Relaxed structures: SnS2

In strained SnS2, one S atom in 18 was replaced by N or I. All runs used one cell of 27 atoms, in which the atoms and the lattice normal to the strained plane relaxed.

SnS2 (P-3m1), under +1.6% of biaxial strain in the (0001) plane, relaxed in PBE+D3(BJ):
{"group": "P-3m1", "cell": {"a": 3.728, "c": 5.716}, "sites": [["S", "2d", "1/3", "2/3", 0.255], ["Sn", "1a", 0, 0, 0]]}

N substituting for S in SnS2 (P-3m1), under +1.6% of biaxial strain in the (0001) plane, 1 in 18, spin-polarized, relaxed in PBE+D3(BJ):
{"group": "R3m", "cell": {"a": 11.184, "c": 16.958}, "sites": [["N", "3a", 0, 0, 0.7314], ["S", "3a", 0, 0, 0.0233], ["S", "3a", 0, 0, 0.3554], ["S", "9b", 0.1067, 0.5533, 0.5314], ["S", "9b", 0.1106, 0.5553, 0.8611], ["S", "9b", 0.1107, 0.2214, 0.5279], ["S", "18c", 0.0002, 0.3299, 0.6905], ["Sn", "9b", 0.2152, 0.1076, 0.7769], ["Sn", "9b", 0.2214, 0.1107, 0.4422], ["Sn", "9b", 0.2222, 0.1111, 0.1094]]}

I substituting for S in SnS2 (P-3m1), under +1.6% of biaxial strain in the (0001) plane, 1 in 18, relaxed in PBE+D3(BJ):
{"group": "R3m", "cell": {"a": 11.184, "c": 17.938}, "sites": [["I", "3a", 0, 0, 0.6729], ["S", "3a", 0, 0, 0.0295], ["S", "3a", 0, 0, 0.3631], ["S", "9b", 0.1088, 0.2177, 0.5279], ["S", "9b", 0.1105, 0.5553, 0.8603], ["S", "9b", 0.1107, 0.2214, 0.8598], ["S", "18c", 0.0002, 0.3344, 0.6962], ["Sn", "9b", 0.2165, 0.4331, 0.4496], ["Sn", "9b", 0.2212, 0.1106, 0.1115], ["Sn", "9b", 0.2213, 0.4427, 0.1099]]}
